Relaxed structures: V4N2PAs

In V4N2PAs, every V atom was replaced by Ti, Nb or Ta. Each began in the structure of V4N2PAs, and the atoms and the lattice relaxed within its symmetry.

V4N2PAs (P-6m2), relaxed in PBEsol (our DFT code):
{"group": "P-6m2", "cell": {"a": 3.018, "c": 11.175}, "sites": [["As", "1e", "2/3", "1/3", 0], ["N", "2h", "1/3", "2/3", 0.2549], ["P", "1b", 0, 0, 0.5], ["V", "2g", 0, 0, 0.1692], ["V", "2i", "2/3", "1/3", 0.3506]]}

V4N2PAs (P-6m2), relaxed in LDA (GPAW):
{"group": "P-6m2", "cell": {"a": 3.001, "c": 11.092}, "sites": [["As", "1e", "2/3", "1/3", 0], ["N", "2h", "1/3", "2/3", 0.2547], ["P", "1b", 0, 0, 0.5], ["V", "2g", 0, 0, 0.1691], ["V", "2i", "2/3", "1/3", 0.3501]]}

V4N2PAs (P-6m2), relaxed in TM (VASP):
{"group": "P-6m2", "cell": {"a": 3.043, "c": 11.195}, "sites": [["As", "1e", "2/3", "1/3", 0], ["N", "2h", "1/3", "2/3", 0.255], ["P", "1b", 0, 0, 0.5], ["V", "2g", 0, 0, 0.1684], ["V", "2i", "2/3", "1/3", 0.3519]]}

Ti4N2PAs (P-6m2), relaxed in r2SCAN (our DFT code):
{"group": "P-6m2", "cell": {"a": 3.176, "c": 11.43}, "sites": [["As", "1e", "2/3", "1/3", 0], ["N", "2h", "1/3", "2/3", 0.2543], ["P", "1b", 0, 0, 0.5], ["Ti", "2g", 0, 0, 0.1596], ["Ti", "2i", "2/3", "1/3", 0.3522]]}

Ti4N2PAs (P-6m2), relaxed in HSE06 (our DFT code):
{"group": "P-6m2", "cell": {"a": 3.152, "c": 11.384}, "sites": [["As", "1e", "2/3", "1/3", 0], ["N", "2h", "1/3", "2/3", 0.2545], ["P", "1b", 0, 0, 0.5], ["Ti", "2g", 0, 0, 0.16], ["Ti", "2i", "2/3", "1/3", 0.3518]]}

Nb4N2PAs (P-6m2), relaxed in LDA (GPAW):
{"group": "P-6m2", "cell": {"a": 3.236, "c": 11.61}, "sites": [["As", "1e", "2/3", "1/3", 0], ["N", "2h", "1/3", "2/3", 0.2531], ["Nb", "2g", 0, 0, 0.1645], ["Nb", "2i", "2/3", "1/3", 0.3517], ["P", "1b", 0, 0, 0.5]]}

Nb4N2PAs (P-6m2), relaxed in r2SCAN (our DFT code):
{"group": "P-6m2", "cell": {"a": 3.326, "c": 11.557}, "sites": [["As", "1e", "2/3", "1/3", 0], ["N", "2h", "1/3", "2/3", 0.252], ["Nb", "2g", 0, 0, 0.1648], ["Nb", "2i", "2/3", "1/3", 0.3516], ["P", "1b", 0, 0, 0.5]]}

Nb4N2PAs (P-6m2), relaxed in TM (VASP):
{"group": "P-6m2", "cell": {"a": 3.278, "c": 11.713}, "sites": [["As", "1e", "2/3", "1/3", 0], ["N", "2h", "1/3", "2/3", 0.253], ["Nb", "2g", 0, 0, 0.1639], ["Nb", "2i", "2/3", "1/3", 0.3527], ["P", "1b", 0, 0, 0.5]]}

Nb4N2PAs (P-6m2), relaxed in HSE06 (our DFT code):
{"group": "P-6m2", "cell": {"a": 3.292, "c": 11.558}, "sites": [["As", "1e", "2/3", "1/3", 0], ["N", "2h", "1/3", "2/3", 0.2524], ["Nb", "2g", 0, 0, 0.1653], ["Nb", "2i", "2/3", "1/3", 0.3514], ["P", "1b", 0, 0, 0.5]]}

Ta4N2PAs (P-6m2), relaxed in r2SCAN (our DFT code):
{"group": "P-6m2", "cell": {"a": 3.319, "c": 11.48}, "sites": [["As", "1e", "2/3", "1/3", 0], ["N", "2h", "1/3", "2/3", 0.2517], ["P", "1b", 0, 0, 0.5], ["Ta", "2g", 0, 0, 0.1639], ["Ta", "2i", "2/3", "1/3", 0.3518]]}

Ta4N2PAs (P-6m2), relaxed in HSE06 (our DFT code):
{"group": "P-6m2", "cell": {"a": 3.295, "c": 11.515}, "sites": [["As", "1e", "2/3", "1/3", 0], ["N", "2h", "1/3", "2/3", 0.252], ["P", "1b", 0, 0, 0.5], ["Ta", "2g", 0, 0, 0.1634], ["Ta", "2i", "2/3", "1/3", 0.3518]]}

Ta4N2PAs (P-6m2), held on the lattice of V4N2PAs, relaxed in PBEsol (our DFT code):
{"group": "P-6m2", "cell": {"a": 3.018, "c": 11.175}, "sites": [["As", "1e", "2/3", "1/3", 0], ["N", "2h", "1/3", "2/3", 0.2546], ["P", "1b", 0, 0, 0.5], ["Ta", "2g", 0, 0, 0.1546], ["Ta", "2i", "2/3", "1/3", 0.3579]]}

Ta4N2PAs (P-6m2), held on the lattice of V4N2PAs, relaxed in r2SCAN (our DFT code):
{"group": "P-6m2", "cell": {"a": 3.063, "c": 11.094}, "sites": [["As", "1e", "2/3", "1/3", 0], ["N", "2h", "1/3", "2/3", 0.2542], ["P", "1b", 0, 0, 0.5], ["Ta", "2g", 0, 0, 0.1548], ["Ta", "2i", "2/3", "1/3", 0.3579]]}

Ta4N2PAs (P-6m2), held on the lattice of V4N2PAs, relaxed in HSE06 (our DFT code):
{"group": "P-6m2", "cell": {"a": 3.044, "c": 10.974}, "sites": [["As", "1e", "2/3", "1/3", 0], ["N", "2h", "1/3", "2/3", 0.2541], ["P", "1b", 0, 0, 0.5], ["Ta", "2g", 0, 0, 0.1554], ["Ta", "2i", "2/3", "1/3", 0.3571]]}
